Relaxed structures: La3AgSnSe7

In La3AgSnSe7, one Se atom in 14 (site 2 of 3) was replaced by As or I. All runs used one cell of 24 atoms, in which the atoms and the lattice relaxed.

La3AgSnSe7 (P63), relaxed in PBEsol (VASP):
{"group": "P6_3", "cell": {"a": 10.747, "c": 6.18}, "sites": [["Ag", "2a", 0, 0, 0.4853], ["La", "6c", 0.133, 0.3567, 0.9394], ["Se", "2b", "1/3", "2/3", 0.7618], ["Se", "6c", 0.0858, 0.5735, 0.1866], ["Se", "6c", 0.1023, 0.2697, 0.4556], ["Sn", "2b", "1/3", "2/3", 0.3579]]}

As substituting for Se (site 2 of 3) in La3AgSnSe7 (P63), 1 in 14, spin-polarized, relaxed in PBEsol (VASP):
24
Lattice="-0.027 -0.0252 -6.1107 5.4819 -9.3594 -0.0146 -5.2763 -9.2407 -0.0611" pbc="T T T"
Se -0.192 -8.482 -5.026
Se 2.321 -5.151 -5.02
Se -1.806 -4.781 -4.97
Se 0.063 -12.413 -4.548
Sn 0.126 -6.159 -3.996
La -0.202 -15.287 -3.466
La 2.79 -11.386 -3.462
La -2.178 -10.561 -3.461
Se 3.115 -8.343 -3.384
Se -3.239 -7.76 -3.373
Se 0.306 -2.492 -3.35
Ag 5.449 -9.345 -3.164
Se 2.007 -13.817 -1.892
As -2.271 -13.681 -1.869
Se 0.385 -10.178 -1.926
Se 0.125 -6.166 -1.482
Sn -0.07 -12.546 -0.981
La 2.42 -7.985 -0.439
La -2.601 -7.202 -0.423
La 0.418 -3.27 -0.406
Se -0.069 -16.106 -0.302
Se 3.448 -10.817 -0.32
Se -2.894 -10.247 -0.338
Ag -5.236 -9.258 -0.144

I substituting for Se (site 2 of 3) in La3AgSnSe7 (P63), 1 in 14, spin-polarized, relaxed in PBEsol (VASP):
24
Lattice="0.0661 0.0111 -6.2934 5.439 -9.3958 -0.041 -5.2481 -9.2856 0.0741" pbc="T T T"
Se -0.187 -8.545 -5.154
Se 2.196 -5.328 -5.138
Se -1.809 -4.827 -5.117
Se 0.071 -12.468 -4.486
Sn 0.063 -6.241 -4.048
La -0.13 -15.382 -3.598
La -2.125 -10.557 -3.554
La 2.776 -11.409 -3.53
Se 3.166 -8.359 -3.449
Se -3.194 -7.802 -3.411
Se 0.312 -2.532 -3.381
Ag 0.023 -0.02 -3.192
Se 2.17 -13.994 -2.057
Se 0.39 -9.96 -2.023
I -1.938 -13.382 -1.787
Se 0.079 -6.221 -1.524
Sn 0.663 -12.246 -0.702
La 2.297 -8.046 -0.44
La -2.605 -7.285 -0.441
La 0.319 -3.369 -0.374
Se -0.126 -16.17 -0.269
Se 3.331 -10.915 -0.239
Se -2.995 -10.34 -0.232
Ag 5.406 -9.391 -0.063
